Tetragonal Cu2Co2N from first principles

Cu2Co2N was derived from Mn2Cd2N (P4/mmm; itself made from Mn4N by substitution) by replacing Mn by Cu, then replacing Cd by Co.

We optimised the atoms and lattice with plane-wave PBE in Quantum ESPRESSO, keeping the symmetry. For comparison we relaxed it with the machine-learned potential PET-OMat-S and PBEsol (VASP).

Computing times, on virtual CPUs of a shared server
Method | k-points | One run
PBE (Quantum ESPRESSO) | 10×10×8 | 94 s on 8 CPUs
PBEsol (VASP) | 10×10×8 | not given
PET-OMat-S | n/a | under 1 s on 1 CPU
One run is the wall time to compute the 5-atom cell from scratch, at fixed geometry with those k-points, plus any analysis of its bands, orbitals and charges, which differs between methods.

The cell's proportions changed by 43% as it relaxed. The density of states is a broadened average over interpolated bands, and can be 20% or more from the value at the Fermi level itself. Bulk Cu2Co2N was computed with parallel spins. At its relaxed geometry under PBE, the lower of two antiparallel starts ends about 55 meV per magnetic atom higher, and no other order was tried.

The crystal is tetragonal (P4/mmm). Its primitive cell in fractional coordinates:
a, b, c = 3.855, 3.855, 3.677 Å; α, β, γ = 90°, 90°, 90°
N 0.5 0.5 0.5
Cu 0.5 0 0.5
Cu 0 0.5 0.5
Co 0 0 0
Co 0.5 0.5 0

Formation energy (eV/atom): PBE gives 0.400, PET-OMat-S gives 0.359, PBEsol gives 0.327
Spin moment per atom (μB): PBE gives 0.58, PBEsol gives 0.55
Volume per atom (Å³): PBE gives 10.93, PET-OMat-S gives 10.89, PBEsol gives 10.46
Bulk modulus (GPa): PET-OMat-S gives 171
Density of states at E_F (states/eV per atom): PBE gives 1.17, PBEsol gives 1.20

It has no band gap in PBE, and the states at the Fermi level are mainly Co d. In VASP, PBE gives a density of states at E_F of 1.01 states/eV per atom.

At 0 K, PET-OMat-S finds no imaginary vibration in a supercell of 40 atoms. In PBE it is unstable against its elements.